Relaxed structures: TiSn3S4Se4

In TiSn3S4Se4, one S atom in 8 (site 2 of 3) was replaced by F, P or Br. All runs used one cell of 24 atoms, in which the atoms and the lattice relaxed.

TiSn3S4Se4 (Cm), relaxed in PBEsol (VASP):
{"group": "Cm", "cell": {"a": 12.436, "b": 7.512, "c": 7.3, "beta": 122.36}, "sites": [["S", "2a", 0.0993, 0.5, 0.8529], ["S", "2a", 0.1367, 0, 0.4014], ["S", "4b", 0.3783, 0.2359, 0.3871], ["Se", "2a", 0.1199, 0, 0.8911], ["Se", "2a", 0.1336, 0.5, 0.371], ["Se", "4b", 0.3806, 0.2496, 0.8625], ["Sn", "2a", 0.3792, 0, 0.1242], ["Sn", "4b", 0.1266, 0.2566, 0.6372], ["Ti", "2a", 0.3603, 0, 0.5858]]}

F substituting for S (site 2 of 3) in TiSn3S4Se4 (Cm), 1 in 8, relaxed in r2SCAN (VASP):
24
Lattice="0 -7.6204 0 -6.5639 3.8102 0.0598 2.2949 -3.8102 -11.8699" pbc="T T T"
Se 0.099 -7.62 -11.183
S 0.026 -3.81 -11.222
Se -3.128 -5.7 -11.077
Se -3.128 -1.921 -11.077
Sn -0.862 -5.59 -9.705
Sn -0.862 -2.031 -9.705
Sn -4.274 -3.81 -9.507
S 1.051 -9.372 -8.069
S 1.051 -5.868 -8.069
F -1.446 -7.62 -8.014
Se -2.033 -3.81 -7.984
Ti -0.053 -7.62 -6.686
Se -1.133 -5.757 -5.262
Se -1.133 -1.864 -5.262
Se -4.395 0 -5.251
S -4.585 -3.81 -5.215
Sn -5.468 -1.915 -3.669
Sn -5.468 1.915 -3.669
Sn -2.216 0 -3.639
S 0.161 -3.81 -2.162
Se 0.029 -7.62 -2.098
S -3.378 -5.857 -2.126
S -3.378 -1.764 -2.126
Ti -4.411 0 -0.812

F substituting for S (site 2 of 3) in TiSn3S4Se4 (Cm), 1 in 8, relaxed in PBEsol (VASP):
24
Lattice="0 -7.5543 0 -6.5203 3.7772 0.0662 2.2929 -3.7772 -11.6728" pbc="T T T"
S 0.056 -3.777 -11.068
Se 0.136 -7.554 -11.048
Se -3.104 -5.668 -10.912
Se -3.104 -1.886 -10.912
Sn -0.839 -5.549 -9.545
Sn -0.839 -2.005 -9.545
Sn -4.227 -3.777 -9.328
S 1.06 -9.303 -7.892
F -1.432 -7.554 -7.932
S 1.06 -5.806 -7.892
Se -1.994 -3.777 -7.797
Ti -0.069 -7.554 -6.575
Se -1.148 -5.686 -5.198
S -4.542 -3.777 -5.157
Se -1.148 -1.869 -5.198
Se -4.363 0 -5.196
Sn -5.429 -1.9 -3.601
Sn -2.197 0 -3.559
Sn -5.429 1.9 -3.601
S -3.344 -5.784 -2.051
S 0.141 -3.777 -2.099
S -3.344 -1.77 -2.051
Se 0.042 -7.554 -2.003
Ti -4.377 0 -0.793

P substituting for S (site 2 of 3) in TiSn3S4Se4 (Cm), 1 in 8, relaxed in r2SCAN (VASP):
24
Lattice="0 -7.569 0 -6.648 3.7845 0.0717 2.3426 -3.7845 -12.4014" pbc="T T T"
Se 0.164 -7.569 -11.751
Se -3.088 -5.671 -11.656
S 0.085 -3.785 -11.749
Se -3.088 -1.898 -11.656
Sn -0.821 -5.56 -10.244
Sn -0.821 -2.009 -10.244
Sn -4.256 -3.785 -10.102
S 1.161 -9.26 -8.6
S 1.161 -5.878 -8.6
Se -2.025 -3.785 -8.517
P -2.038 -7.569 -7.265
Ti 0.416 -7.569 -7.016
Se -1.234 -5.843 -5.992
Se -1.234 -1.726 -5.992
Se -4.966 0 -5.374
S -4.621 -3.785 -5.196
Sn -2.29 0 -3.861
Sn -5.446 -1.895 -3.553
Sn -5.446 1.895 -3.553
Se -0.033 -7.569 -2.182
S -3.37 -5.812 -2.172
S -3.37 -1.757 -2.172
S 0.205 -3.785 -2.084
Ti -4.37 0 -0.826

P substituting for S (site 2 of 3) in TiSn3S4Se4 (Cm), 1 in 8, relaxed in PBEsol (VASP):
24
Lattice="0 -7.4814 0 -6.5595 3.7407 0.0749 2.3203 -3.7407 -12.1316" pbc="T T T"
Se 0.16 -7.481 -11.555
Se -3.069 -5.641 -11.47
Se -3.069 -1.841 -11.47
S 0.069 -3.741 -11.448
Sn -0.858 -5.544 -9.959
Sn -0.858 -1.937 -9.959
Sn -4.205 -3.741 -9.915
S 1.176 -9.179 -8.366
S 1.176 -5.784 -8.366
Se -2.065 -3.741 -8.227
P -2.082 -7.481 -7.171
Ti 0.462 -7.481 -6.874
Se -1.225 -5.771 -5.891
Se -1.225 -1.711 -5.891
Se -4.813 0 -5.328
S -4.503 -3.741 -5.113
Sn -2.234 0 -3.773
Sn -5.376 -1.863 -3.476
Sn -5.376 1.863 -3.476
Se -0.023 -7.481 -2.056
S -3.273 -5.727 -2.119
S -3.273 -1.755 -2.119
S 0.196 -3.741 -2.009
Ti -4.26 0 -0.778

Br substituting for S (site 2 of 3) in TiSn3S4Se4 (Cm), 1 in 8, relaxed in r2SCAN (VASP):
24
Lattice="0 -7.6552 0 -6.5601 3.8276 0.0125 2.2101 -3.8276 -12.0236" pbc="T T T"
Se 0.009 -7.655 -11.359
S -0.082 -3.828 -11.355
Se -3.221 -5.701 -11.34
Se -3.221 -1.955 -11.34
Sn -1.015 -5.657 -9.858
Sn -1.015 -1.999 -9.858
Sn -4.359 -3.828 -9.753
S 0.967 -9.383 -8.232
S 0.967 -5.927 -8.232
Se -2.135 -3.828 -8.18
Br -2.194 -7.655 -8.13
Ti 0.24 -7.655 -6.664
Se -1.044 -5.792 -5.334
Se -1.044 -1.863 -5.334
Se -4.388 0 -5.306
S -4.492 -3.828 -5.246
Sn -5.483 -1.873 -3.684
Sn -2.187 0 -3.74
Sn -5.483 1.873 -3.684
S -3.345 -5.896 -2.205
S -3.345 -1.759 -2.205
Se 0.026 -7.655 -2.135
S 0.173 -3.828 -2.146
Ti -4.323 0 -0.839

Br substituting for S (site 2 of 3) in TiSn3S4Se4 (Cm), 1 in 8, relaxed in PBEsol (VASP):
24
Lattice="0 -7.5846 0 -6.5147 3.7923 0.0117 2.1937 -3.7923 -11.8397" pbc="T T T"
Se 0.011 -7.585 -11.237
Se -3.209 -5.668 -11.207
S -0.063 -3.792 -11.198
Se -3.209 -1.917 -11.207
Sn -1.022 -5.616 -9.707
Sn -1.022 -1.968 -9.707
Sn -4.327 -3.792 -9.615
S 0.964 -9.309 -8.088
S 0.964 -5.86 -8.088
Br -2.185 -7.585 -7.975
Se -2.123 -3.792 -8.011
Ti 0.26 -7.585 -6.559
Se -1.049 -5.718 -5.292
Se -1.049 -1.867 -5.292
Se -4.369 0 -5.259
S -4.436 -3.792 -5.166
Sn -2.173 0 -3.693
Sn -5.466 -1.85 -3.617
Sn -5.466 1.85 -3.617
S -3.311 -5.82 -2.151
S -3.311 -1.765 -2.151
S 0.159 -3.792 -2.063
Se 0.015 -7.585 -2.044
Ti -4.244 0 -0.831
